Pb3HgZnTe5 (R3m)

The starting structure is that of PbTe (Fm-3m), with 1/5 of the Pb replaced by Hg and 1/5 of the Pb replaced by Zn in one ordered arrangement.

VASP relaxed the cell in PBE, with PBE PAW potentials (Zn, Te, Hg, Pb_d), a 450 eV cutoff, Gaussian smearing of 0.02 eV. A copy was also relaxed with the machine-learned potential PET-OMat-S.

Computing times, on virtual CPUs of a shared server
Method | k-points | One run
PBE (VASP) | 7×7×7 | 4.9 min on 2 CPUs
TPSS (VASP) | 7×7×7 | 15 min on 8 CPUs
PET-OMat-S | n/a | under 1 s on 1 CPU
One run is the wall time to compute the 10-atom cell from scratch, at fixed geometry with those k-points, plus any analysis of its bands, orbitals and charges, which differs between methods.

A machine-learned potential finds that this structure, once disturbed, distorts and gains at least 72 meV per atom.

The crystal is trigonal (R3m). Its primitive cell in extended XYZ format, in Å:
10
Lattice="2.2424 3.8839 0 -2.2424 3.8839 0 0 -2.5893 18.8069" pbc="T T T"
Zn 0 0 5.902
Te 0 5.179 18.605
Te 0 2.589 15.112
Te 0 0 11.067
Te 0 5.179 6.926
Te 0 2.589 3.83
Hg 0 0 17.252
Pb 0 5.179 13.357
Pb 0 2.589 9.331
Pb 0 5.179 2.056

Zn has 6 Te at 2.78 to 3.32 Å; Hg has 6 Te at 2.92 to 3.36 Å.

At 0 K, PET-OMat-S finds it unstable, with imaginary vibration at the zone centre (down to 33i cm⁻¹).

Property | Method and value
Formation energy (eV/atom) | PBE gives −0.246, PET-OMat-S gives −0.259
Volume per atom (Å³) | PBE gives 32.76, PET-OMat-S gives 32.41

It has no band gap in PBE.